Crystal record: KNa2TlBr2Cl2 (P2/m)

KNa2TlBr2Cl2 was modelled from KNa2TlCl4 (P2/m) by replacing 50% of the Cl by Br in an ordered pattern.

How was it computed?
HSE06: hybrid DFT (our DFT code), gave the structure
r2SCAN: meta-GGA DFT (our DFT code), relaxed for itself
PET-OMat-S+D3(BJ): machine-learned potential, relaxed for itself

Computing times, on virtual CPUs of a shared AMD EPYC server
Method | k-points | One run
HSE06 (our DFT code) | 4×6×3 | 68 s on 2 CPUs
r2SCAN (our DFT code) | 4×6×3 | 52 s on 1 CPU
SCAN (VASP) | 4×6×3 | not given
TASK (VASP) | 4×6×3 | not given
HSE03 (our DFT code) | 2×4×2 | 43 s on 1 CPU
HSE06+BSE (VASP) | 4×6×3 | not given
PET-OMat-S+D3(BJ) | n/a | under 1 s on 1 CPU
One run is the wall time to compute the 8-atom cell from scratch, at fixed geometry with those k-points, plus any analysis of its bands, orbitals and charges, which differs between methods. Semilocal runs correct the energies, forces and stresses of HSE03 (our DFT code) for a coarse k-mesh, and a single run's time leaves them out. The time of a method with +BSE in its name includes its semilocal bands and screening, but not the run whose gap it borrows.

Spin-orbit coupling is left out of the properties listed below, though the crystal holds Tl. The formation energy's elemental references include the Br2 molecule.

Where are the atoms?
{"space_group": "P2/m (No. 10)", "abc_angstrom": [7.563, 4.351, 7.715], "angles": [90, 109.08, 90], "sites": [["Na", "1f", 0, 0.5, 0.5], ["Na", "1g", 0.5, 0, 0.5], ["Cl", "2m", 0.2344, 0, 0.7207], ["Br", "2n", 0.2575, 0.5, 0.2815], ["K", "1a", 0, 0, 0], ["Tl", "1e", 0.5, 0.5, 0]]}

What does the calculation predict?
Property | Method and value
Band gap (eV) | HSE06 gives 4.55, r2SCAN gives 3.96
Formation energy (eV/atom) | HSE06 gives −1.653, r2SCAN gives −1.789, PET-OMat-S+D3(BJ) gives −1.763
Volume per atom (Å³) | HSE06 gives 29.99, r2SCAN gives 29.16, PET-OMat-S+D3(BJ) gives 28.65
Bulk modulus (GPa) | PET-OMat-S+D3(BJ) gives 21
Harmonic-mean electron mass (m_e) | r2SCAN gives 0.757

In HSE06 the gap is indirect. Excitons were added by the Bethe-Salpeter equation (HSE06+BSE, in VASP), on PBEsol bands moved rigidly to the gap of HSE06. In tests, such excitons' binding energies lay up to 35% above those of published calculations. The ions are held still. In a polar crystal their screening weakens the real binding, at times severalfold if it is well under 1 eV. The equation's k-mesh and limited bands can put its refractive index 5% off, or 10% near the absorption edge. HSE06's gap is often 1 to 3 eV too narrow in a wide-gap crystal, and about 1 eV in a thin film, which puts the excitons too low by as much, and an index up to 15% too high. In HSE06+BSE, the lowest direct exciton's binding energy is 0.96 eV, the lowest bright exciton's energy is 3.82 eV and the mean refractive index at 589 nm is 2.03. The binding energy counts from the smallest direct gap, and that exciton is bright.

What is known of its stability?
At 0 K, HSE06 finds no imaginary vibration at the zone centre. Its HSE06 energy of mixing from KNa2TlCl4 and KNa2TlBr4 in the P2/m structure is +10 meV/atom.